Orthorhombic Zr2TiPd3Zn6 from first principles

This crystal was built from TiPdZn2 (F-43m) by replacing 66.7% of the Ti by Zr in an ordered pattern.

Structure relaxed by r2SCAN in a DFT program. Relaxed separately: the hybrid HSE06, PBEsol and the machine-learned potential SevenNet-0.

Computing times, on virtual CPUs of a shared AMD EPYC server
Method | k-points | One run
r2SCAN | 7×7×7 | 3.4 min on 1 CPU
PBEsol | 7×7×7 | 2 min on 1 CPU
r2SCAN+D3(BJ) | 7×7×7 | 2.2 min on 2 CPUs
HSE06 | 7×7×7 | 83 s on 12 CPUs
SevenNet-0 | n/a | under 1 s on 1 CPU
One run is the wall time to compute the 12-atom cell from scratch, at fixed geometry with those k-points, plus any analysis of its bands, orbitals and charges, which differs between methods.

HSE06 tends to make a metal's bands too wide and its moments too large, so a GGA is often nearer to measurement. The density of states is a broadened average over interpolated bands, and can be 20% or more from the value at the Fermi level itself.

Orthorhombic, Imm2 (No. 44), with a = 4.433 Å, b = 13.318 Å, c = 6.319 Å
Zr 4d (0, 0.1645, 0.000)
Ti 2b (1/2, 0, 0.500)
Zn 2b (0, 1/2, 0.496), 4d (0, 0.1736, 0.502), 4d (0, 0.3396, 0.237), 2a (0, 0, 0.275)
Pd 4d (0, 0.3406, 0.762), 2a (0, 0, 0.729)

At 0 K, r2SCAN finds no imaginary vibration at the zone centre, though SevenNet-0 finds it unstable, with imaginary vibration at the zone centre (down to 52i cm⁻¹).

Property | Method and value
Formation energy (eV/atom) | r2SCAN gives −0.468, HSE06 gives −0.514, PBEsol gives −0.459, SevenNet-0 gives −0.459
Volume per atom (Å³) | r2SCAN gives 15.54, HSE06 gives 15.73, PBEsol gives 15.24, SevenNet-0 gives 16.03
Bulk modulus (GPa) | PBEsol gives 141
Density of states within 0.4 eV of E_F (states/eV per atom) | r2SCAN gives 0.43, HSE06 gives 0.36, PBEsol gives 0.45
Shear modulus (GPa) | PBEsol gives 35
Debye temperature from elasticity (K) | PBEsol gives 274

It has no band gap in r2SCAN. It has none in HSE06 either.